Hexagonal Mg4FeGaO7 from first principles

The starting structure is that of Zn4InGaO7 (P63/mmc), with In replaced by Fe, and Zn replaced by Mg.

Method
VASP relaxed the atoms and the lattice in PBE+U, with PBE PAW potentials (O, Mg, Fe_pv, Ga_d), a 520 eV cutoff, Gaussian smearing of 0.05 eV, U = 5.3 eV on Fe d and 8×8×1 k-points along the computed cell's own vectors. r2SCAN was run once at that geometry, with no U, from the same starting spins. The spins are collinear and spin–orbit coupling is left out, so no moment has an orbital part. An atom's moment is the part within a sphere round it, so the atoms' moments needn't add up to the cell's. In a test, such moments on V to Ni lay typically 0.2 to 0.4 μB from measured ordered moments. In a test, a search of spin orders like the one below ended with antiparallel spins for three in four known antiferromagnets, and with parallel ones for seven in eight ferromagnets.

Computing times, on virtual CPUs of a shared server
Method | k-points | Work | Runs | Total CPU time
PBE+U (VASP) | 8×8×1 | 1 cell of 26 atoms, relaxed | 3 | 54 min
r2SCAN (VASP) | 8×8×1 | 1 cell of 26 atoms, fixed geometry | 1 | 53 min
A total includes any relaxation, mostly from another method's geometry, and further runs for band edges, spin states, other properties or references, whose cells and meshes can differ.

The PBE+U formation energy is against the pure elements, each relaxed by the same method but with no U on Fe. It includes the fitted corrections of Wang et al. (2021) that the Materials Project uses: −0.687 eV for each O and −2.256 eV for each Fe. In a test on known compounds, such values lay typically 0.05 eV per atom from measured enthalpies, and over 0.18 in one case of ten. It doesn't show whether the crystal is stable against other compounds.

Results
Net spin moment of the 26-atom cell: PBE+U gives 10.00 μB, r2SCAN gives 10.02 μB
Formation energy: PBE+U gives −2.594 eV/atom
Volume: PBE+U gives 11.65 Å³ per atom

In PBE+U the state given has parallel spins, and a gap at the computed k-points. Its spins started with sizes of 5 μB on Fe. The crystal was first relaxed from a start with parallel spins, and one other pattern of signs was then tried at that geometry. The first state is the one given. The other had antiparallel spins that cancel, and lay within 1 meV per atom of Fe of it, above or below. So small a difference leaves the true order open. The relaxation kept the symmetry of the atoms and their starting spins. Any distortions of under 0.02 Å were then averaged out.

Structure
The crystal is hexagonal, P63/mmc (No. 194), with a = 3.275 Å, c = 32.604 Å. These and the sites are of the conventional cell, and the computed one has 26 atoms.

Element | Site | Position | Spin moment in PBE+U (μB) | Spin moment in r2SCAN (μB)
O | 4f | 2/3, 1/3, 0.0301 | 0.25 | 0.32
O | 4e | 0, 0, 0.1105 | 0.00 | 0.00
O | 4f | 2/3, 1/3, 0.1889 | 0.00 | 0.00
O | 2b | 0, 0, 1/4 | 0.00 | 0.00
Mg | 4f | 2/3, 1/3, 0.0909 | 0.00 | 0.00
Mg | 4e | 0, 0, 0.1713 | 0.00 | 0.00
Fe | 2a | 0, 0, 0 | 4.33 | 4.18
Ga | 2d | 2/3, 1/3, 1/4 | 0.00 | 0.00